Na3SbNi2O6 (C2/m)

The starting structure is Materials Project mp-971678.

VASP relaxed the atoms and the lattice in PBE+U, with PBE PAW potentials (O, Na_pv, Ni_pv, Sb), a 520 eV cutoff, Gaussian smearing of 0.05 eV, U = 6.2 eV on Ni d and 5×5×4 k-points along the computed cell's own vectors. r2SCAN was run once at that geometry, with no U, from the same starting spins. The spins are collinear and spin–orbit coupling is left out, so no moment has an orbital part. An atom's moment is the part within a sphere round it, so the atoms' moments needn't add up to the cell's. In a test, such moments on V to Ni lay typically 0.2 to 0.4 μB from measured ordered moments. In a test, a search of spin orders like the one below ended with antiparallel spins for three in four known antiferromagnets, and with parallel ones for seven in eight ferromagnets.

Computing times, on virtual CPUs of a shared Intel Xeon server
Method | k-points | Work | Runs | Total CPU time
PBE+U (VASP) | 5×5×4 | 1 cell of 12 atoms, relaxed | 12 | 3.5 h
r2SCAN (VASP) | 5×5×4 | 1 cell of 12 atoms, fixed geometry | 1 | 12 min
A total includes any relaxation, mostly from another method's geometry, and further runs for band edges, spin states, other properties or references, whose cells and meshes can differ.

The PBE+U formation energy is against the pure elements, each relaxed by the same method but with no U on Ni. It includes the fitted corrections of Wang et al. (2021) that the Materials Project uses: −0.687 eV for each O and −2.541 eV for each Ni. In a test on known compounds, such values lay typically 0.05 eV per atom from measured enthalpies, and over 0.18 in one case of ten. It doesn't show whether the crystal is stable against other compounds.

The crystal is monoclinic, C2/m (No. 12), with a = 5.368 Å, b = 9.293 Å, c = 5.691 Å, β = 108.3°. These and the sites are of the conventional cell, and the computed one has 12 atoms.

Element | Site | Position | Spin moment in PBE+U (μB) | Spin moment in r2SCAN (μB)
O | 4i | 0.2500, 0, 0.2043 | 0.06 | 0.10
O | 8j | 0.2274, 0.3406, 0.2045 | 0.06 | 0.10
Na | 2c | 0, 0, 1/2 | 0.00 | 0.00
Na | 4h | 0, 0.3260, 1/2 | 0.00 | 0.00
Ni | 4g | 0, 0.1663, 0 | 1.78 | 1.66
Sb | 2b | 0, 1/2, 0 | 0.00 | −0.01

Net spin moment of the 12-atom cell: PBE+U gives 4.00 μB, r2SCAN gives 4.00 μB
Formation energy: PBE+U gives −1.800 eV/atom
Volume: PBE+U gives 11.23 Å³ per atom

In PBE+U the state given has parallel spins, and a gap at the computed k-points. Its spins started with sizes of 1 μB on Ni. The crystal was first relaxed from a start with parallel spins, and two other patterns of signs were then tried at that geometry. The first state is the one given. The nearest other had antiparallel spins that cancel, and lay within 1 meV per atom of Ni of it, above or below. So small a difference leaves the true order open. The relaxation kept the symmetry of the atoms and their starting spins. Any distortions of under 0.02 Å were then averaged out.